Relaxed structures: PtCu4

Films of PtCu4 with (001) faces were cut to different thicknesses. Each has the bulk's composition, and bare surfaces. The in-plane lattice was held at the bulk's, and all atoms relaxed.

PtCu4 (I4/m), relaxed in PBEsol (our DFT code):
{"group": "I4/m", "cell": {"a": 5.748, "c": 3.682}, "sites": [["Cu", "8h", 0.0963, 0.6966, 0.5], ["Pt", "2a", 0, 0, 0]]}

PtCu4 (I4/m), relaxed in SOGGA (VASP):
{"group": "I4/m", "cell": {"a": 5.729, "c": 3.672}, "sites": [["Cu", "8h", 0.0963, 0.6968, 0.5], ["Pt", "2a", 0, 0, 0]]}

PtCu4 (I4/m), relaxed in r2SCAN+SOC (our DFT code):
{"group": "I4/m", "cell": {"a": 5.768, "c": 3.702}, "sites": [["Cu", "8h", 0.0963, 0.6966, 0.5], ["Pt", "2a", 0, 0, 0]]}

The (001) surface of PtCu4 (I4/m), 3.7 Å film, relaxed in r2SCAN (our DFT code):
10
Lattice="5.7713 0 0 0 5.7713 0 0 0 14.8445" pbc="T T F"
Cu 1.769 0.591 6.551
Cu 5.18 1.769 6.551
Pt 2.886 2.886 6.572
Cu 0.591 4.002 6.551
Cu 4.002 5.18 6.551
Pt 0 0 8.272
Cu 3.477 1.117 8.294
Cu 1.117 2.295 8.294
Cu 4.655 3.477 8.294
Cu 2.295 4.655 8.294

The (001) surface of PtCu4 (I4/m), 3.7 Å film, relaxed in PBEsol (our DFT code):
10
Lattice="5.7478 0 0 0 5.7478 0 0 0 14.8445" pbc="T T F"
Cu 1.758 0.586 6.553
Cu 5.162 1.758 6.553
Pt 2.874 2.874 6.571
Cu 0.586 3.99 6.553
Cu 3.99 5.162 6.553
Pt 0 0 8.274
Cu 3.46 1.116 8.292
Cu 1.116 2.288 8.292
Cu 4.632 3.46 8.292
Cu 2.288 4.632 8.292

The (001) surface of PtCu4 (I4/m), 3.7 Å film, relaxed in SOGGA (VASP):
10
Lattice="5.7289 0 0 0 5.7289 0 0 0 14.8445" pbc="T T F"
Cu 1.749 0.582 6.553
Cu 5.147 1.749 6.553
Pt 2.864 2.864 6.566
Cu 0.582 3.98 6.553
Cu 3.98 5.147 6.553
Pt 0 0 8.279
Cu 3.446 1.116 8.292
Cu 1.116 2.283 8.292
Cu 4.613 3.446 8.292
Cu 2.283 4.613 8.292

The (001) surface of PtCu4 (I4/m), 3.7 Å film, relaxed in r2SCAN+SOC (our DFT code):
10
Lattice="5.768 0 0 0 5.768 0 0 0 14.8445" pbc="T T F"
Cu 1.768 0.593 6.549
Cu 5.176 1.768 6.549
Cu 0.593 4 6.549
Cu 4 5.176 6.549
Pt 2.884 2.884 6.577
Pt 0 0 8.267
Cu 3.477 1.116 8.295
Cu 1.116 2.292 8.295
Cu 4.652 3.477 8.295
Cu 2.292 4.652 8.295

The (001) surface of PtCu4 (I4/m), 5.5 Å film, relaxed in r2SCAN (our DFT code):
15
Lattice="5.7713 0 0 0 5.7713 0 0 0 16.6891" pbc="T T F"
Pt 2.886 2.886 6.471
Cu 1.766 0.571 6.572
Cu 5.2 1.766 6.572
Cu 0.571 4.005 6.572
Cu 4.005 5.2 6.572
Pt 0 0 8.345
Cu 3.455 1.164 8.345
Cu 1.164 2.316 8.345
Cu 4.607 3.455 8.345
Cu 2.316 4.607 8.345
Cu 1.766 0.571 10.118
Cu 5.2 1.766 10.118
Cu 0.571 4.005 10.118
Cu 4.005 5.2 10.118
Pt 2.886 2.886 10.218

The (001) surface of PtCu4 (I4/m), 5.5 Å film, relaxed in PBEsol (our DFT code):
15
Lattice="5.7478 0 0 0 5.7478 0 0 0 16.6891" pbc="T T F"
Pt 2.874 2.874 6.485
Cu 1.756 0.566 6.575
Cu 5.182 1.756 6.575
Cu 0.566 3.992 6.575
Cu 3.992 5.182 6.575
Pt 0 0 8.345
Cu 3.442 1.158 8.345
Cu 1.158 2.306 8.345
Cu 4.59 3.442 8.345
Cu 2.306 4.59 8.345
Cu 1.756 0.566 10.114
Cu 5.182 1.756 10.114
Cu 0.566 3.992 10.114
Cu 3.992 5.182 10.114
Pt 2.874 2.874 10.204

The (001) surface of PtCu4 (I4/m), 5.5 Å film, relaxed in SOGGA (VASP):
15
Lattice="5.7289 0 0 0 5.7289 0 0 0 16.6891" pbc="T T F"
Pt 2.864 2.864 6.488
Cu 1.748 0.563 6.574
Cu 5.166 1.748 6.574
Cu 0.563 3.981 6.574
Cu 3.981 5.166 6.574
Pt 0 0 8.345
Cu 3.429 1.155 8.345
Cu 1.155 2.3 8.345
Cu 4.574 3.429 8.345
Cu 2.3 4.574 8.345
Cu 1.748 0.563 10.115
Cu 5.166 1.748 10.115
Cu 0.563 3.981 10.115
Cu 3.981 5.166 10.115
Pt 2.864 2.864 10.201

The (001) surface of PtCu4 (I4/m), 5.5 Å film, relaxed in r2SCAN+SOC (our DFT code):
15
Lattice="5.768 0 0 0 5.768 0 0 0 16.6891" pbc="T T F"
Pt 2.884 2.884 6.475
Cu 1.764 0.572 6.571
Cu 5.196 1.764 6.571
Cu 0.572 4.004 6.571
Cu 4.004 5.196 6.571
Pt 0 0 8.345
Cu 3.454 1.164 8.345
Cu 1.164 2.314 8.345
Cu 4.604 3.454 8.345
Cu 2.314 4.604 8.345
Cu 1.764 0.572 10.118
Cu 5.196 1.764 10.118
Cu 0.572 4.004 10.118
Cu 4.004 5.196 10.118
Pt 2.884 2.884 10.214

The (001) surface of PtCu4 (I4/m), 7.4 Å film, relaxed in r2SCAN (our DFT code):
20
Lattice="5.7713 0 0 0 5.7713 0 0 0 18.5336" pbc="T T F"
Pt 2.886 2.886 6.499
Cu 1.772 0.581 6.564
Cu 5.191 1.772 6.564
Cu 0.581 3.999 6.564
Cu 3.999 5.191 6.564
Pt 0 0 8.291
Cu 3.444 1.146 8.347
Cu 1.146 2.327 8.347
Cu 4.625 3.444 8.347
Cu 2.327 4.625 8.347
Cu 1.739 0.558 10.186
Cu 5.213 1.739 10.186
Pt 2.886 2.886 10.242
Cu 0.558 4.032 10.186
Cu 4.032 5.213 10.186
Pt 0 0 12.035
Cu 3.466 1.114 11.97
Cu 1.114 2.305 11.97
Cu 4.658 3.466 11.97
Cu 2.305 4.658 11.97

The (001) surface of PtCu4 (I4/m), 7.4 Å film, relaxed in PBEsol (our DFT code):
20
Lattice="5.7478 0 0 0 5.7478 0 0 0 18.5336" pbc="T T F"
Pt 2.874 2.874 6.513
Cu 1.761 0.575 6.573
Cu 5.173 1.761 6.573
Cu 0.575 3.987 6.573
Cu 3.987 5.173 6.573
Pt 0 0 8.302
Cu 3.431 1.142 8.351
Cu 1.142 2.317 8.351
Cu 4.606 3.431 8.351
Cu 2.317 4.606 8.351
Cu 1.732 0.557 10.183
Cu 5.191 1.732 10.183
Pt 2.874 2.874 10.231
Cu 0.557 4.016 10.183
Cu 4.016 5.191 10.183
Pt 0 0 12.021
Cu 3.449 1.113 11.961
Cu 1.113 2.299 11.961
Cu 4.635 3.449 11.961
Cu 2.299 4.635 11.961

The (001) surface of PtCu4 (I4/m), 7.4 Å film, relaxed in SOGGA (VASP):
20
Lattice="5.7289 0 0 0 5.7289 0 0 0 18.5336" pbc="T T F"
Pt 2.864 2.864 6.516
Cu 1.752 0.572 6.574
Cu 5.157 1.752 6.574
Cu 0.572 3.977 6.574
Cu 3.977 5.157 6.574
Pt 0 0 8.306
Cu 3.419 1.139 8.352
Cu 1.139 2.31 8.352
Cu 4.59 3.419 8.352
Cu 2.31 4.59 8.352
Cu 1.725 0.555 10.182
Cu 5.174 1.725 10.182
Pt 2.864 2.864 10.227
Cu 0.555 4.004 10.182
Cu 4.004 5.174 10.182
Pt 0 0 12.018
Cu 3.436 1.112 11.959
Cu 1.112 2.292 11.959
Cu 4.617 3.436 11.959
Cu 2.292 4.617 11.959

The (001) surface of PtCu4 (I4/m), 7.4 Å film, relaxed in r2SCAN+SOC (our DFT code):
20
Lattice="5.768 0 0 0 5.768 0 0 0 18.5336" pbc="T T F"
Pt 2.884 2.884 6.5
Cu 1.771 0.582 6.563
Cu 5.186 1.771 6.563
Cu 0.582 3.997 6.563
Cu 3.997 5.186 6.563
Pt 0 0 8.29
Cu 3.443 1.147 8.348
Cu 1.147 2.325 8.348
Cu 4.621 3.443 8.348
Cu 2.325 4.621 8.348
Cu 1.737 0.559 10.186
Cu 5.209 1.737 10.186
Pt 2.884 2.884 10.243
Cu 0.559 4.031 10.186
Cu 4.031 5.209 10.186
Pt 0 0 12.033
Cu 3.466 1.113 11.971
Cu 1.113 2.302 11.971
Cu 4.655 3.466 11.971
Cu 2.302 4.655 11.971
